Computed properties of CeNiMg (P-62m)

This crystal was built from CeCuCd (P-62m) by replacing Cu by Ni, then replacing Cd by Mg.

How was it computed?
r2SCAN: meta-GGA DFT (our DFT code), gave the structure
HSE06: hybrid DFT (our DFT code), relaxed for itself
PBEsol: plane-wave DFT (our DFT code), relaxed for itself
SevenNet-l3i5: machine-learned potential, relaxed for itself

Computing times, on virtual CPUs of a shared AMD EPYC server
Method | k-points | One run
r2SCAN (our DFT code) | 5×5×8 | 1.9 min on 1 CPU
r2SCAN (VASP) | 5×5×8 | not given
PBEsol (our DFT code) | 5×5×8 | 60 s on 1 CPU
r2SCAN+rVV10 (our DFT code) | 5×5×8 | 78 s on 1 CPU
HSE06 (our DFT code) | 5×5×8 | 94 s on 12 CPUs
SevenNet-l3i5 | n/a | under 1 s on 1 CPU
One run is the wall time to compute the 9-atom cell from scratch, at fixed geometry with those k-points, plus any analysis of its bands, orbitals and charges, which differs between methods.

The properties listed below are for a state with no moment on Ni. HSE06 tends to make a metal's bands too wide and its moments too large, so a GGA is often nearer to measurement. The density of states is a broadened average over interpolated bands, and can be 20% or more from the value at the Fermi level itself.

Where are the atoms?
The crystal is hexagonal (P-62m). Its primitive cell in extended XYZ format, in Å:
9
Lattice="7.4181 0 0 -3.7091 6.4243 0 0 0 3.8201" pbc="T T T"
Ni 0 0 0
Ni 3.709 2.141 1.91
Ni 0 4.283 1.91
Mg -0.874 1.514 1.91
Mg 1.748 0 1.91
Mg 2.835 4.91 1.91
Ce -2.143 3.713 0
Ce 4.287 0 0
Ce 1.566 2.712 0

What does the calculation predict?
Method | Formation energy (eV/atom) | Volume per atom (Å³) | Bulk modulus (GPa) | Density of states at E_F (states/eV per atom)
r2SCAN | −0.159 | 20.23 | n/a | 1.47
HSE06 | −0.206 | 19.81 | n/a | 0.76
PBEsol | −0.155 | 19.64 | n/a | 1.83
SevenNet-l3i5 | −0.239 | 20.57 | 62 | n/a

It has no band gap in r2SCAN, and the states at the Fermi level are mainly Ce f. It has none in HSE06 either.

What is known of its stability?
At 0 K, SevenNet-l3i5 finds no imaginary vibration in a supercell of 18 atoms.